Crystal record: Al3NiN (Pm-3m)

This crystal was built from Fe3NiN (Pm-3m) by replacing Fe by Al.

Method
Structure relaxed by PBEsol in the program Quantum ESPRESSO. Relaxed separately: the machine-learned potential SevenNet-l3i5 and RPBE (VASP).

Computing times, on virtual CPUs of a shared server
Method | k-points | One run
PBEsol (Quantum ESPRESSO) | 10×10×10 | 75 s on 1 CPU
RPBE (VASP) | 10×10×10 | not given
r2SCAN (Quantum ESPRESSO) | 10×10×10 | 5.3 min on 8 CPUs
HSE06 (VASP) | 6×6×6 | not given
SevenNet-l3i5 | n/a | under 1 s on 1 CPU
One run is the wall time to compute the 5-atom cell from scratch, at fixed geometry with those k-points, plus any analysis of its bands, orbitals and charges, which differs between methods.

A machine-learned potential finds that this structure, once disturbed, distorts and gains at least 301 meV per atom. The density of states is a broadened average over interpolated bands, and can be 20% or more from the value at the Fermi level itself. PBEsol: This metal's shear constants change too much with the k-mesh or smearing to give. The properties listed below are for a state with no moment on Ni.

Structure
data_Al3NiN
_symmetry_space_group_name_H-M 'Pm-3m'
_symmetry_Int_Tables_number 221
_cell_length_a 3.885
_cell_length_b 3.885
_cell_length_c 3.885
_cell_angle_alpha 90
_cell_angle_beta 90
_cell_angle_gamma 90
loop_
_atom_site_label
_atom_site_fract_x
_atom_site_fract_y
_atom_site_fract_z
N1 0.5 0.5 0.5
Al1 0 0.5 0.5
Ni1 0 0 0

Stability
At 0 K, PBEsol finds no imaginary vibration at the zone centre, though SevenNet-l3i5 finds it unstable, with imaginary vibration in a supercell of 40 atoms (down to 274i cm⁻¹).

Properties
Property | PBEsol | SevenNet-l3i5 | RPBE
Formation energy (eV/atom) | −0.251 | −0.306 | −0.140
Volume per atom (Å³) | 11.72 | 11.87 | 12.24
Bulk modulus (GPa) | 156 | 235 | 137
Density of states at E_F (states/eV per atom) | 0.26 | n/a | 0.27
Highest phonon at Γ (cm⁻¹) | 648 | 562 | 595

It has no band gap in PBEsol.